Relaxed structures: BaSrHfTiO6

In BaSrHfTiO6, every Ba atom was replaced by Mg or Pb. Each began in the structure of BaSrHfTiO6, and the atoms and the lattice relaxed within its symmetry.

BaSrHfTiO6 (Pmmm), unstable to distortion according to a learned potential, relaxed in PBE (ABINIT):
{"group": "Pmmm", "cell": {"a": 4.092, "b": 5.747, "c": 5.749}, "sites": [["Ba", "1g", 0, 0.5, 0.5], ["Hf", "1d", 0.5, 0, 0.5], ["O", "1c", 0, 0, 0.5], ["O", "1e", 0, 0.5, 0], ["O", "4v", 0.5, 0.2537, 0.2402], ["Sr", "1a", 0, 0, 0], ["Ti", "1f", 0.5, 0.5, 0]]}

SrPbHfTiO6 (Pmmm), unstable to distortion according to a learned potential, relaxed in PBE (ABINIT):
{"group": "Pmmm", "cell": {"a": 4.075, "b": 5.697, "c": 5.726}, "sites": [["Hf", "1d", 0.5, 0, 0.5], ["O", "1c", 0, 0, 0.5], ["O", "1e", 0, 0.5, 0], ["O", "4v", 0.5, 0.2537, 0.2397], ["Pb", "1g", 0, 0.5, 0.5], ["Sr", "1a", 0, 0, 0], ["Ti", "1f", 0.5, 0.5, 0]]}

SrPbHfTiO6 (Pmmm), held on the lattice of BaSrHfTiO6, relaxed in PBE (ABINIT):
{"group": "Pmmm", "cell": {"a": 4.093, "b": 5.747, "c": 5.749}, "sites": [["Hf", "1d", 0.5, 0, 0.5], ["O", "1c", 0, 0, 0.5], ["O", "1e", 0, 0.5, 0], ["O", "4v", 0.5, 0.2537, 0.2399], ["Pb", "1g", 0, 0.5, 0.5], ["Sr", "1a", 0, 0, 0], ["Ti", "1f", 0.5, 0.5, 0]]}
